Orthorhombic CoPd3Si8 from first principles

CoPd3Si8 was derived from CoNi3Si8 (Cmmm; itself made from NiSi2 by substitution) by replacing Ni by Pd.

How was it computed?
We optimised the atoms and lattice with plane-wave PBE in VASP, keeping the symmetry. We then ran LAK (VASP) on the result. For comparison we relaxed it with the machine-learned potential PET-OMat-S.

Computing times, on virtual CPUs of a shared server
Method | k-points | One run
PBE (VASP) | 5×5×9 | 4 min on 2 CPUs
LAK (VASP) | 5×5×9 | 11 min on 6 CPUs
PET-OMat-S | n/a | under 1 s on 1 CPU
One run is the wall time to compute the 12-atom cell from scratch, at fixed geometry with those k-points, plus any analysis of its bands, orbitals and charges, which differs between methods.

The density of states is a broadened average over interpolated bands, and can be 20% or more from the value at the Fermi level itself. The properties listed below are for a state with no moment on Co.

Where are the atoms?
The crystal is orthorhombic (Cmmm). Its primitive cell in extended XYZ format, in Å:
12
Lattice="0 4.0007 -5.8253 0 4.0007 5.8253 3.9498 0 0" pbc="T T T"
Si 1.975 4.001 -4.495
Si 1.975 4.001 -1.479
Si 0 1.888 -1.375
Si 0 1.888 1.375
Si 0 6.113 -1.375
Si 0 6.113 1.375
Si 1.975 4.001 1.479
Si 1.975 4.001 4.495
Co 0 0 0
Pd 1.975 2 -2.913
Pd 1.975 2 2.913
Pd 0 4.001 0

What does the calculation predict?
Method | Formation energy (eV/atom) | Volume per atom (Å³) | Density of states within 0.4 eV of E_F (states/eV per atom)
PBE | −0.266 | 15.34 | 0.27
PET-OMat-S | −0.267 | 15.28 | n/a
LAK | n/a | n/a | 0.22

It has no band gap in PBE.

What is known of its stability?
At 0 K, PET-OMat-S finds almost no stiffness against one strain.